Relaxed structures: MnCoP6

One point defect at a time was put into MnCoP6: P vacancy (site 2 of 4); Mn vacancy. The perfect cell has 32 atoms. Its lattice was held, and the atoms relaxed.

MnCoP6 (C2/m), spin-polarized, relaxed in r2SCAN+rVV10:
{"group": "C2/m", "cell": {"a": 10.968, "b": 7.755, "c": 7.828, "beta": 134.37}, "sites": [["Co", "4f", 0.25, 0.25, 0.5], ["Mn", "4e", 0.25, 0.25, 0], ["P", "4i", 0.1396, 0.5, 0.7826], ["P", "4i", 0.145, 0.5, 0.4917], ["P", "8j", 0.0065, 0.1503, 0.1494], ["P", "8j", 0.1479, 0.1433, 0.6414]]}

A neutral P vacancy (site 2 of 4) in MnCoP6 (C2/m), 32-atom cell, spin-polarized, relaxed in r2SCAN:
31
Lattice="0 7.7772 0 -5.501 0 5.6161 5.4907 0 5.6012" pbc="T T T"
P 0.68 1.139 0.903
P 0.68 6.638 0.903
P -1.92 2.751 1.995
P -1.92 5.026 1.995
Co 0.044 2.018 2.839
P 1.154 3.889 2.79
Co 0.044 5.759 2.839
P 1.929 1.129 3.618
P 1.929 6.648 3.618
P -2.537 0 4.123
P 2.784 3.889 4.46
P -0.708 2.752 4.796
P -0.708 5.026 4.796
Mn -2.747 1.855 5.58
Mn 2.71 1.923 5.619
Mn -2.747 5.923 5.58
Mn 2.71 5.854 5.619
P 2.306 0 6.466
P 0.76 2.731 6.493
P 0.76 5.046 6.493
P -2.741 3.889 6.84
P -1.885 1.107 7.662
P -1.885 6.67 7.662
P 1.12 0 8.342
Co -0.005 1.951 8.449
Co -0.005 5.826 8.449
P -1.119 3.889 8.497
P 1.909 2.771 9.189
P 1.909 5.006 9.189
P -0.783 1.172 10.414
P -0.783 6.605 10.414

A neutral P vacancy (site 2 of 4) in MnCoP6 (C2/m), 32-atom cell, spin-polarized, relaxed in PBEsol:
31
Lattice="0 7.6902 0 -5.441 0 5.5422 5.4466 0 5.543" pbc="T T T"
P 0.768 1.177 0.866
P 0.768 6.513 0.866
P -1.889 2.711 1.956
P -1.889 4.979 1.956
Co 0.066 2.016 2.789
P 1.149 3.845 2.766
Co 0.066 5.674 2.789
P 1.928 1.149 3.6
P 1.928 6.542 3.6
P -2.952 0 4.421
P 2.761 3.845 4.425
P -0.722 2.705 4.732
P -0.722 4.985 4.732
Mn -2.674 1.846 5.495
Mn -2.674 5.844 5.495
Mn 2.735 1.902 5.565
Mn 2.735 5.788 5.565
P 2.385 0 6.423
P 0.805 2.694 6.403
P 0.805 4.996 6.403
P -2.734 3.845 6.642
P -1.872 1.12 7.528
P -1.872 6.57 7.528
P 1.045 0 8.223
Co 0.006 1.936 8.328
P -1.111 3.845 8.335
Co 0.006 5.754 8.328
P 1.921 2.721 9.123
P 1.921 4.969 9.123
P -0.755 1.165 10.274
P -0.755 6.525 10.274

A neutral P vacancy (site 2 of 4) in MnCoP6 (C2/m), 32-atom cell, spin-polarized, relaxed in r2SCAN+rVV10:
31
Lattice="0 7.7547 0 -5.4877 0 5.6024 5.4802 0 5.5903" pbc="T T T"
P 0.68 1.138 0.902
P 0.68 6.617 0.902
P -1.915 2.741 1.989
P -1.915 5.014 1.989
Co 0.039 2.006 2.835
P 1.144 3.877 2.782
Co 0.039 5.748 2.835
P 1.924 1.127 3.612
P 1.924 6.628 3.612
P -2.507 0 4.106
P 2.777 3.877 4.45
P -0.708 2.74 4.787
P -0.708 5.014 4.787
Mn -2.739 1.846 5.566
Mn 2.705 1.92 5.607
Mn 2.705 5.835 5.607
Mn -2.739 5.909 5.566
P 2.305 0 6.452
P 0.76 2.721 6.481
P 0.76 5.034 6.481
P -2.738 3.877 6.817
P -1.878 1.106 7.642
P -1.878 6.649 7.642
P 1.122 0 8.324
Co -0.002 1.945 8.432
Co -0.002 5.81 8.432
P -1.114 3.877 8.477
P 1.907 2.762 9.173
P 1.907 4.993 9.173
P -0.779 1.171 10.391
P -0.779 6.583 10.391

A neutral Mn vacancy in MnCoP6 (C2/m), 32-atom cell, spin-polarized, relaxed in r2SCAN:
31
Lattice="0 7.7772 0 -5.501 0 5.6161 5.4907 0 5.6012" pbc="T T T"
P 0.777 1.113 0.846
P 0.703 6.633 0.853
P -1.888 2.779 2.01
P -1.893 4.999 2.016
P 1.139 3.881 2.744
Co -0.003 1.944 2.804
Co -0.003 5.833 2.804
P -1.144 0.008 2.864
P 1.882 1.109 3.599
P 1.888 6.667 3.593
P -2.798 0.068 4.374
P 2.766 3.919 4.376
P -0.782 2.776 4.762
P -0.708 5.033 4.755
Mn 2.743 1.944 5.605
Mn -2.753 5.833 5.612
Mn 2.743 5.833 5.605
P 0.709 2.751 6.445
P 0.747 5.06 6.454
P 2.72 7.747 6.834
P -2.708 3.82 6.85
P -1.923 6.691 7.645
P -1.974 1.165 7.651
Co -0.008 1.944 8.413
Co -0.008 5.833 8.413
P 1.096 7.769 8.363
P -1.111 3.897 8.463
P 1.959 2.724 9.175
P 1.908 4.975 9.181
P -0.725 1.138 10.381
P -0.762 6.605 10.372

A neutral Mn vacancy in MnCoP6 (C2/m), 32-atom cell, spin-polarized, relaxed in PBEsol:
31
Lattice="0 7.6902 0 -5.441 0 5.5422 5.4466 0 5.543" pbc="T T T"
P 0.78 6.497 0.823
P 0.803 1.076 0.867
P -1.876 2.721 1.928
P -1.886 4.964 1.967
P 1.101 3.847 2.743
Co 0.001 1.923 2.771
Co 0.001 5.768 2.771
P -1.098 7.688 2.8
P -3.464 2.649 3.542
P 1.879 1.124 3.615
P -3.53 4.957 3.603
P 1.889 6.571 3.575
P -2.788 7.617 4.326
P 2.735 3.842 4.373
P -0.8 2.769 4.676
P -0.777 5.039 4.719
Mn 2.725 1.923 5.543
Mn -2.719 5.768 5.542
Mn 2.725 5.768 5.543
P 0.771 2.688 6.357
P 0.777 5.009 6.374
P 2.714 0.003 6.713
P -2.65 3.918 6.759
P -1.975 1.196 7.542
P -1.909 6.578 7.482
Co 0.004 1.923 8.314
Co 0.004 5.768 8.314
P 1.068 7.679 8.252
P -1.059 3.856 8.376
P -0.762 1.157 10.271
P -0.768 6.526 10.254

A neutral Mn vacancy in MnCoP6 (C2/m), 32-atom cell, spin-polarized, relaxed in r2SCAN+rVV10:
31
Lattice="0 7.7547 0 -5.4877 0 5.6024 5.4802 0 5.5903" pbc="T T T"
P 0.784 1.117 0.841
P 0.705 6.611 0.851
P -1.883 2.77 2.003
P -1.889 4.987 2.008
P 1.134 3.868 2.736
Co -0.002 1.939 2.798
Co -0.002 5.816 2.798
P -1.138 0.009 2.86
P 1.879 1.108 3.594
P 1.885 6.645 3.589
P -2.791 0.076 4.375
P 2.762 3.903 4.369
P -0.709 5.021 4.745
P -0.788 2.76 4.755
Mn 2.738 1.939 5.593
Mn -2.746 5.816 5.599
Mn 2.738 5.816 5.593
P 0.714 2.737 6.43
P 0.749 5.048 6.439
P -2.701 3.802 6.823
P 2.715 7.729 6.818
P -1.968 1.166 7.624
P -1.916 6.669 7.623
P 1.094 7.748 8.346
Co -0.006 1.939 8.395
P -1.105 3.884 8.443
Co -0.006 5.816 8.395
P 1.957 2.712 9.165
P 1.904 4.963 9.166
P -0.76 6.584 10.35
P -0.725 1.14 10.359
